Relaxed structures: LiIn

In LiIn, every In atom was replaced by Al, Ga or Pb. Each began in the structure of LiIn, and the atoms and the lattice relaxed within its symmetry.

LiIn (Fd-3m), unstable to distortion according to a learned potential, relaxed in PBEsol (Quantum ESPRESSO):
{"group": "Fd-3m", "origin": 2, "cell": {"a": 6.772}, "sites": [["In", "8b", 0.125, 0.125, 0.625], ["Li", "8a", 0.125, 0.125, 0.125]]}

LiIn (Fd-3m), unstable to distortion according to a learned potential, relaxed in optB86b-vdW (VASP):
{"group": "Fd-3m", "origin": 2, "cell": {"a": 6.848}, "sites": [["In", "8b", 0.125, 0.125, 0.625], ["Li", "8a", 0.125, 0.125, 0.125]]}

LiAl (Fd-3m), relaxed in optB86b-vdW (VASP):
{"group": "Fd-3m", "origin": 2, "cell": {"a": 6.356}, "sites": [["Al", "8b", 0.125, 0.125, 0.625], ["Li", "8a", 0.125, 0.125, 0.125]]}

LiAl (Fd-3m), relaxed in r2SCAN (GPAW):
{"group": "Fd-3m", "origin": 2, "cell": {"a": 6.356}, "sites": [["Al", "8b", 0.125, 0.125, 0.625], ["Li", "8a", 0.125, 0.125, 0.125]]}

LiGa (Fd-3m), relaxed in optB86b-vdW (VASP):
{"group": "Fd-3m", "origin": 2, "cell": {"a": 6.211}, "sites": [["Ga", "8b", 0.125, 0.125, 0.625], ["Li", "8a", 0.125, 0.125, 0.125]]}

LiGa (Fd-3m), relaxed in r2SCAN (GPAW):
{"group": "Fd-3m", "origin": 2, "cell": {"a": 6.208}, "sites": [["Ga", "8b", 0.125, 0.125, 0.625], ["Li", "8a", 0.125, 0.125, 0.125]]}

LiPb (Fd-3m), unstable to distortion according to a learned potential, relaxed in PBEsol (Quantum ESPRESSO):
{"group": "Fd-3m", "origin": 2, "cell": {"a": 7.327}, "sites": [["Li", "8a", 0.125, 0.125, 0.125], ["Pb", "8b", 0.125, 0.125, 0.625]]}

LiPb (Fd-3m), unstable to distortion according to a learned potential, relaxed in optB86b-vdW (VASP):
{"group": "Fd-3m", "origin": 2, "cell": {"a": 7.399}, "sites": [["Li", "8a", 0.125, 0.125, 0.125], ["Pb", "8b", 0.125, 0.125, 0.625]]}

LiPb (Fd-3m), unstable to distortion according to a learned potential, relaxed in r2SCAN (GPAW):
{"group": "Fd-3m", "origin": 2, "cell": {"a": 7.397}, "sites": [["Li", "8a", 0.125, 0.125, 0.125], ["Pb", "8b", 0.125, 0.125, 0.625]]}

LiAl (Fd-3m), held on the lattice of LiIn, relaxed in PBEsol (Quantum ESPRESSO):
{"group": "Fd-3m", "origin": 2, "cell": {"a": 6.773}, "sites": [["Al", "8b", 0.125, 0.125, 0.625], ["Li", "8a", 0.125, 0.125, 0.125]]}

LiAl (Fd-3m), held on the lattice of LiIn, relaxed in optB86b-vdW (VASP):
{"group": "Fd-3m", "origin": 2, "cell": {"a": 6.848}, "sites": [["Al", "8b", 0.125, 0.125, 0.625], ["Li", "8a", 0.125, 0.125, 0.125]]}

LiAl (Fd-3m), held on the lattice of LiIn, relaxed in r2SCAN (GPAW):
{"group": "Fd-3m", "origin": 2, "cell": {"a": 6.812}, "sites": [["Al", "8b", 0.125, 0.125, 0.625], ["Li", "8a", 0.125, 0.125, 0.125]]}
